Relaxed structures: NbIn

In NbIn, one In atom in 12 was replaced by Ga, Tl or Pb. All runs used one cell of 24 atoms, in which the atoms and the lattice relaxed.

NbIn (I4/mmm), relaxed in HSE06:
{"group": "I4/mmm", "cell": {"a": 9.971, "c": 3.403}, "sites": [["In", "8h", 0.1584, 0.1584, 0.5], ["Nb", "8i", 0, 0.3434, 0]]}

Ga substituting for In in NbIn (I4/mmm), 1 in 12, relaxed in r2SCAN:
{"group": "Fmm2", "cell": {"a": 10.309, "b": 14.065, "c": 13.949}, "sites": [["Ga", "4a", 0, 0, 0.9949], ["In", "4a", 0, 0, 0.324], ["In", "8c", 0, 0.1564, 0.1662], ["In", "8d", 0.1615, 0, 0.5097], ["In", "8d", 0.1695, 0, 0.8277], ["In", "16e", 0.1672, 0.1597, 0.6669], ["Nb", "8c", 0, 0.1668, 0.8393], ["Nb", "8c", 0, 0.1734, 0.4948], ["Nb", "16e", 0.1646, 0.1645, 0.9942], ["Nb", "16e", 0.1665, 0.1713, 0.3403]]}

Ga substituting for In in NbIn (I4/mmm), 1 in 12, relaxed in PBEsol:
{"group": "Fmm2", "cell": {"a": 10.184, "b": 13.927, "c": 13.891}, "sites": [["Ga", "4a", 0, 0, 0.9975], ["In", "4a", 0, 0, 0.3244], ["In", "8c", 0, 0.1541, 0.1659], ["In", "8d", 0.1627, 0, 0.5109], ["In", "8d", 0.1686, 0, 0.8269], ["In", "16e", 0.1666, 0.1592, 0.6668], ["Nb", "8c", 0, 0.1682, 0.839], ["Nb", "8c", 0, 0.1735, 0.4947], ["Nb", "16e", 0.1647, 0.1657, 0.9944], ["Nb", "16e", 0.1665, 0.1716, 0.3396]]}

Ga substituting for In in NbIn (I4/mmm), 1 in 12, relaxed in HSE06:
{"group": "Fmm2", "cell": {"a": 10.287, "b": 14.091, "c": 13.889}, "sites": [["Ga", "4a", 0, 0, 0.9954], ["In", "4a", 0, 0, 0.3243], ["In", "8c", 0, 0.1559, 0.1661], ["In", "8d", 0.1622, 0, 0.5099], ["In", "8d", 0.1696, 0, 0.8272], ["In", "16e", 0.1669, 0.1599, 0.6669], ["Nb", "8c", 0, 0.1666, 0.8405], ["Nb", "8c", 0, 0.1729, 0.4938], ["Nb", "16e", 0.1646, 0.1648, 0.9933], ["Nb", "16e", 0.1667, 0.1712, 0.3411]]}

Tl substituting for In in NbIn (I4/mmm), 1 in 12, relaxed in r2SCAN:
{"group": "Fmm2", "cell": {"a": 10.292, "b": 14.001, "c": 14.247}, "sites": [["In", "4a", 0, 0, 0.6775], ["In", "8c", 0, 0.1638, 0.8323], ["In", "8d", 0.1636, 0, 0.4952], ["In", "8d", 0.1648, 0, 0.1731], ["In", "16e", 0.1687, 0.1563, 0.3335], ["Nb", "8c", 0, 0.1738, 0.1643], ["Nb", "8c", 0, 0.174, 0.5029], ["Nb", "16e", 0.167, 0.1725, 0.6631], ["Nb", "16e", 0.1671, 0.1728, 0.0035], ["Tl", "4a", 0, 0, 0.9862]]}

Tl substituting for In in NbIn (I4/mmm), 1 in 12, relaxed in PBEsol:
{"group": "Fmm2", "cell": {"a": 10.143, "b": 14.01, "c": 14.078}, "sites": [["In", "4a", 0, 0, 0.6803], ["In", "8c", 0, 0.1637, 0.8324], ["In", "8d", 0.1634, 0, 0.4942], ["In", "8d", 0.1645, 0, 0.1742], ["In", "16e", 0.1689, 0.1553, 0.3334], ["Nb", "8c", 0, 0.173, 0.5038], ["Nb", "8c", 0, 0.1732, 0.1632], ["Nb", "16e", 0.1669, 0.1715, 0.6617], ["Nb", "16e", 0.1671, 0.172, 0.0048], ["Tl", "4a", 0, 0, 0.984]]}

Tl substituting for In in NbIn (I4/mmm), 1 in 12, relaxed in HSE06:
{"group": "Fmm2", "cell": {"a": 10.281, "b": 13.922, "c": 14.256}, "sites": [["In", "4a", 0, 0, 0.6775], ["In", "8c", 0, 0.1634, 0.8325], ["In", "8d", 0.1635, 0, 0.4951], ["In", "8d", 0.1652, 0, 0.1731], ["In", "16e", 0.1686, 0.1563, 0.3334], ["Nb", "8c", 0, 0.1746, 0.1642], ["Nb", "8c", 0, 0.1752, 0.5027], ["Nb", "16e", 0.1669, 0.1737, 0.6633], ["Nb", "16e", 0.1672, 0.1736, 0.0034], ["Tl", "4a", 0, 0, 0.9871]]}

Pb substituting for In in NbIn (I4/mmm), 1 in 12, relaxed in r2SCAN:
{"group": "Fmm2", "cell": {"a": 10.302, "b": 13.993, "c": 14.277}, "sites": [["In", "4a", 0, 0, 0.6809], ["In", "8c", 0, 0.1667, 0.8312], ["In", "8d", 0.1594, 0, 0.496], ["In", "8d", 0.1688, 0, 0.1756], ["In", "16e", 0.1696, 0.1556, 0.333], ["Nb", "8c", 0, 0.1723, 0.1643], ["Nb", "8c", 0, 0.1754, 0.5017], ["Nb", "16e", 0.1661, 0.1735, 0.6625], ["Nb", "16e", 0.1675, 0.172, 0.0027], ["Pb", "4a", 0, 0, 0.9891]]}

Pb substituting for In in NbIn (I4/mmm), 1 in 12, relaxed in PBEsol:
{"group": "Fmm2", "cell": {"a": 10.158, "b": 13.962, "c": 14.149}, "sites": [["In", "4a", 0, 0, 0.6832], ["In", "8c", 0, 0.1671, 0.8312], ["In", "8d", 0.1595, 0, 0.4954], ["In", "8d", 0.1674, 0, 0.1758], ["In", "16e", 0.1701, 0.1538, 0.3331], ["Nb", "8c", 0, 0.1726, 0.1637], ["Nb", "8c", 0, 0.1751, 0.5024], ["Nb", "16e", 0.1664, 0.173, 0.6617], ["Nb", "16e", 0.1674, 0.1718, 0.0037], ["Pb", "4a", 0, 0, 0.9856]]}

Pb substituting for In in NbIn (I4/mmm), 1 in 12, relaxed in HSE06:
{"group": "Fmm2", "cell": {"a": 10.247, "b": 13.95, "c": 14.312}, "sites": [["In", "4a", 0, 0, 0.6809], ["In", "8c", 0, 0.166, 0.8313], ["In", "8d", 0.1594, 0, 0.4955], ["In", "8d", 0.1688, 0, 0.1759], ["In", "16e", 0.1694, 0.1551, 0.333], ["Nb", "8c", 0, 0.1733, 0.1639], ["Nb", "8c", 0, 0.1763, 0.5018], ["Nb", "16e", 0.1664, 0.1746, 0.6626], ["Nb", "16e", 0.1675, 0.1729, 0.0027], ["Pb", "4a", 0, 0, 0.9893]]}
